Relaxed structures: InSiS3

Sheets with different numbers of (0001) layers were taken from layered InSiS3, stacked as in the bulk. Indices refer to the conventional cell of the ordered crystal (P-31m). Each sheet stands free in vacuum, and its atoms and in-plane lattice relaxed.

A sheet of InSiS3 (P-31m), 1 layer, relaxed in HSE06+D3 (VASP):
10
Lattice="6.1958 0 0 -3.0979 5.3657 0 0 0 16.4077" pbc="T T F"
S 2.058 0 6.529
S -1.029 1.782 6.529
S 2.069 3.584 6.529
Si 0 0 7.08
In 3.098 1.789 8.204
In 0 3.577 8.204
Si 0 0 9.328
S 4.138 0 9.879
S 1.029 1.782 9.879
S -2.069 3.584 9.879

A sheet of InSiS3 (P-31m), 1 layer, relaxed in rev-vdW-DF2 (VASP):
10
Lattice="6.2301 0 0 -3.115 5.3954 0 0 0 16.4077" pbc="T T F"
S 2.073 0 6.502
S -1.036 1.795 6.502
S 2.079 3.6 6.502
Si 0 0 7.07
In 3.115 1.798 8.204
In 0 3.597 8.204
Si 0 0 9.338
S 4.157 0 9.905
S 1.036 1.795 9.905
S -2.079 3.6 9.905

A sheet of InSiS3 (P-31m), 1 layer, relaxed in r2SCAN+D3(BJ) (VASP):
10
Lattice="6.2057 0 0 -3.1028 5.3743 0 0 0 16.4077" pbc="T T F"
S 2.06 0 6.523
S -1.03 1.784 6.523
S 2.073 3.591 6.523
Si 0 0 7.078
In 3.103 1.791 8.204
In 0 3.583 8.204
Si 0 0 9.33
S 4.146 0 9.885
S 1.03 1.784 9.885
S -2.073 3.591 9.885

A sheet of InSiS3 (P-31m), 2 layers, relaxed in HSE06+D3 (VASP):
20
Lattice="6.1923 0 0 -3.0961 5.3627 0 0 0 22.8982" pbc="T T F"
S 2.058 0 6.407
S -1.029 1.782 6.407
S 2.067 3.58 6.407
Si 0 0 6.954
In 3.096 1.788 8.085
In 0 3.575 8.085
Si 0 0 9.2
S 4.136 0 9.756
S 1.028 1.781 9.756
S -2.068 3.582 9.756
S 2.056 0 13.142
S -1.028 1.781 13.142
S 2.068 3.582 13.142
Si 0 0 13.698
In 3.096 1.788 14.814
In 0 3.575 14.814
Si 0 0 15.945
S 4.134 0 16.491
S 1.029 1.782 16.491
S -2.067 3.58 16.491

A sheet of InSiS3 (P-31m), 2 layers, relaxed in rev-vdW-DF2 (VASP):
20
Lattice="6.2318 0 0 -3.1159 5.3969 0 0 0 22.8982" pbc="T T F"
S 2.073 0 6.489
S -1.036 1.795 6.489
S 2.08 3.602 6.489
Si 0 0 7.055
In 3.116 1.799 8.192
In 0 3.598 8.192
Si 0 0 9.324
S 4.159 0 9.896
S 1.036 1.795 9.896
S -2.079 3.602 9.896
S 2.073 0 13.002
S -1.036 1.795 13.002
S 2.079 3.602 13.002
Si 0 0 13.575
In 3.116 1.799 14.706
In 0 3.598 14.706
Si 0 0 15.843
S 4.159 0 16.409
S 1.036 1.795 16.409
S -2.08 3.602 16.409

A sheet of InSiS3 (P-31m), 2 layers, relaxed in r2SCAN+D3(BJ) (VASP):
20
Lattice="6.2032 0 0 -3.1016 5.3721 0 0 0 22.8982" pbc="T T F"
S 2.059 0 6.494
S -1.03 1.783 6.494
S 2.072 3.589 6.494
Si 0 0 7.046
In 3.102 1.791 8.176
In 0 3.581 8.176
Si 0 0 9.298
S 4.144 0 9.855
S 1.029 1.783 9.855
S -2.072 3.589 9.855
S 2.059 0 13.043
S -1.029 1.783 13.043
S 2.072 3.589 13.043
Si 0 0 13.6
In 3.102 1.791 14.723
In 0 3.581 14.723
Si 0 0 15.852
S 4.144 0 16.404
S 1.03 1.783 16.404
S -2.072 3.589 16.404

A sheet of InSiS3 (P-31m), 3 layers, relaxed in HSE06+D3 (VASP):
30
Lattice="6.1913 0 0 -3.0957 5.3619 0 0 0 29.3886" pbc="T T F"
S 2.058 0 6.278
S -1.029 1.782 6.278
S 2.067 3.58 6.278
Si 0 0 6.825
In 3.096 1.787 7.955
In 0 3.575 7.955
Si 0 0 9.072
S 4.135 0 9.627
S 1.028 1.781 9.627
S -2.068 3.581 9.627
S 2.057 0 13.021
S -1.028 1.781 13.021
S 2.067 3.581 13.021
Si 0 0 13.572
In 3.096 1.787 14.694
In 0 3.575 14.694
Si 0 0 15.817
S 4.135 0 16.368
S 1.028 1.781 16.368
S -2.067 3.581 16.368
S 2.056 0 19.762
S -1.028 1.781 19.762
S 2.068 3.581 19.762
Si 0 0 20.317
In 3.096 1.787 21.433
In 0 3.575 21.433
Si 0 0 22.563
S 4.134 0 23.111
S 1.029 1.782 23.111
S -2.067 3.58 23.111

A sheet of InSiS3 (P-31m), 3 layers, relaxed in rev-vdW-DF2 (VASP):
30
Lattice="6.2322 0 0 -3.1161 5.3973 0 0 0 29.3886" pbc="T T F"
S 2.073 0 6.477
S -1.036 1.795 6.477
S 2.08 3.602 6.477
Si 0 0 7.043
In 3.116 1.799 8.18
In 0 3.598 8.18
Si 0 0 9.311
S 4.159 0 9.884
S 1.036 1.795 9.884
S -2.08 3.602 9.884
S 2.073 0 12.989
S -1.036 1.795 12.989
S 2.08 3.602 12.989
Si 0 0 13.56
In 3.116 1.799 14.694
In 0 3.598 14.694
Si 0 0 15.828
S 4.16 0 16.399
S 1.036 1.795 16.399
S -2.08 3.602 16.399
S 2.073 0 19.505
S -1.036 1.795 19.505
S 2.08 3.602 19.505
Si 0 0 20.078
In 3.116 1.799 21.209
In 0 3.598 21.209
Si 0 0 22.346
S 4.16 0 22.912
S 1.036 1.795 22.912
S -2.08 3.602 22.912

A sheet of InSiS3 (P-31m), 3 layers, relaxed in r2SCAN+D3(BJ) (VASP):
30
Lattice="6.2026 0 0 -3.1013 5.3716 0 0 0 29.3886" pbc="T T F"
S 2.059 0 6.482
S -1.029 1.783 6.482
S 2.072 3.589 6.482
Si 0 0 7.035
In 3.101 1.791 8.164
In 0 3.581 8.164
Si 0 0 9.286
S 4.144 0 9.843
S 1.029 1.783 9.843
S -2.072 3.589 9.843
S 2.059 0 13.015
S -1.029 1.783 13.015
S 2.072 3.589 13.015
Si 0 0 13.569
In 3.101 1.791 14.694
In 0 3.581 14.694
Si 0 0 15.82
S 4.144 0 16.374
S 1.029 1.783 16.374
S -2.072 3.589 16.374
S 2.059 0 19.546
S -1.029 1.783 19.546
S 2.072 3.589 19.546
Si 0 0 20.102
In 3.101 1.791 21.225
In 0 3.581 21.225
Si 0 0 22.354
S 4.144 0 22.907
S 1.029 1.783 22.907
S -2.072 3.589 22.907
